Zn2TiPbO6 (R3)

This crystal was modelled from ZnTiO3 (R3c) by replacing 50% of the Ti by Ge in an ordered pattern, then replacing Ge by Pb.

Structure relaxed by HSE06 in our DFT code. Relaxed separately: r2SCAN (our DFT code), the hybrid PBE0+SOC (our DFT code) and the machine-learned potential SevenNet-l3i5+D3(BJ).

Computing times, on virtual CPUs of a shared AMD EPYC server
Method | k-points | One run
HSE06 (our DFT code) | 4×4×4 | 88 s on 1 CPU
r2SCAN (our DFT code) | 6×6×6 | 57 s on 1 CPU
r2SCAN+rVV10 (our DFT code) | 6×6×6 | 1.7 min on 2 CPUs
PBE0+SOC (our DFT code) | 3×3×3 | 4 min on 2 CPUs
HSE06+BSE (VASP) | 6×6×6 | not given
SevenNet-l3i5+D3(BJ) | n/a | under 1 s on 1 CPU
One run is the wall time to compute the 10-atom cell from scratch, at fixed geometry with those k-points, plus any analysis of its bands, orbitals and charges, which differs between methods. Semilocal runs correct the energies, forces and stresses of HSE06 (our DFT code) and PBE0+SOC (our DFT code) for a coarse k-mesh, and a single run's time leaves them out. The time of a method with +BSE in its name includes its semilocal bands and screening, but not the run whose gap it borrows.

PBE0 is a global hybrid on PBE. PBE0 typically makes a semiconductor's gap 0.5 eV too wide.

The crystal is trigonal (R3). Its primitive cell in extended XYZ format, in Å:
10
Lattice="2.6255 1.5158 4.6741 -2.6255 1.5158 4.6741 0 -3.0317 4.6741" pbc="T T T"
O -0.758 -1.317 5.333
O -0.761 1.315 5.333
O 1.52 0.002 5.333
O -1.895 0.002 7.739
O 0.946 -1.642 7.739
O 0.95 1.64 7.739
Pb 0 0 10.94
Ti 0 0 3.928
Zn 0 0 0.029
Zn 0 0 6.966

Ti has 6 O at 1.89 to 2.07 Å; Zn has 6 O at 1.98 to 2.35 Å; Pb has 6 O at 2.10 to 2.24 Å.

Property | Method and value
Band gap (eV) | HSE06 gives 3.40, r2SCAN gives 2.12, PBE0+SOC gives 4.16
Formation energy (eV/atom) | HSE06 gives −1.749, r2SCAN gives −1.902, SevenNet-l3i5+D3(BJ) gives −1.731
Volume per atom (Å³) | HSE06 gives 11.16, r2SCAN gives 11.22, PBE0+SOC gives 11.14, SevenNet-l3i5+D3(BJ) gives 11.41
Bulk modulus (GPa) | PBE0+SOC gives 183, SevenNet-l3i5+D3(BJ) gives 163
Harmonic-mean electron mass (m_e) | r2SCAN gives 0.445
Shear modulus (GPa) | PBE0+SOC gives 70, SevenNet-l3i5+D3(BJ) gives 57

Excitons were added by the Bethe-Salpeter equation (HSE06+BSE, in VASP), on r2SCAN bands moved rigidly to the gap of HSE06. The equation's k-mesh and limited bands can put its refractive index 5% off, or 10% near the absorption edge. HSE06's gap is often 1 to 3 eV too narrow in a wide-gap crystal, and about 1 eV in a thin film, which puts the excitons too low by as much, and an index up to 15% too high. In HSE06+BSE, the mean refractive index at 589 nm is 2.48.

At 0 K, HSE06 finds no imaginary vibration at the zone centre.